Computed properties of Nb3Co2RuSi3 (Amm2)

Nb3Co2RuSi3 was derived from HfRuSi (P-62m) by replacing Hf by Nb, then replacing 66.7% of the Ru by Co in an ordered pattern.

VASP relaxed the cell in r2SCAN, with PBE PAW potentials (Si, Co, Nb_sv, Ru_pv), a 450 eV cutoff, Gaussian smearing of 0.1 eV. A copy was also relaxed with PBEsol (VASP) and the machine-learned potential MACE-MPA-0.

Computing times, on virtual CPUs of a shared Intel Xeon server
Method | k-points | One run
r2SCAN (VASP) | 6×6×9 | not given
r2SCAN (GPAW) | 6×6×9 | 8.6 min on 8 CPUs
PBEsol (VASP) | 6×6×9 | not given
mBEEF (VASP) | 6×6×9 | not given
MACE-MPA-0 | n/a | under 1 s on 1 CPU
One run is the wall time to compute the 9-atom cell from scratch, at fixed geometry with those k-points, plus any analysis of its bands, orbitals and charges, which differs between methods.

r2SCAN tends to overstate a metal's moments. The density of states is a broadened average over interpolated bands, and can be 20% or more from the value at the Fermi level itself. The spins were started parallel, and another order may lie lower.

The crystal is orthorhombic (Amm2). Its primitive cell in extended XYZ format, in Å:
9
Lattice="6.255 0 0 -3.1275 5.382 0 0 0 3.6838" pbc="T T T"
Si 0.066 0 0
Si -0.03 3.564 1.842
Si 3.097 1.818 1.842
Ru 4.74 0 1.842
Co 0.764 1.332 1.842
Co 3.891 4.05 1.842
Nb 2.612 0 0
Nb 1.813 3.124 0
Nb 4.94 2.258 0

Formation energy (eV/atom): r2SCAN gives −0.630, PBEsol gives −0.697, MACE-MPA-0 gives −0.659
Spin moment per atom (μB): r2SCAN gives 0.16, PBEsol gives 0.08
Volume per atom (Å³): r2SCAN gives 13.78, PBEsol gives 13.57, MACE-MPA-0 gives 13.87
Bulk modulus (GPa): MACE-MPA-0 gives 212
Density of states within 0.4 eV of E_F (states/eV per atom): r2SCAN gives 0.64, PBEsol gives 0.79

It has no band gap in r2SCAN, and the states at the Fermi level are mainly Nb d and Co d. RPA@PBEsol in the program VASP has no result, as its orbitals don't keep the cell's spin state.

At 0 K, MACE-MPA-0 finds it unstable, with imaginary vibration in a supercell of 72 atoms (down to 63i cm⁻¹).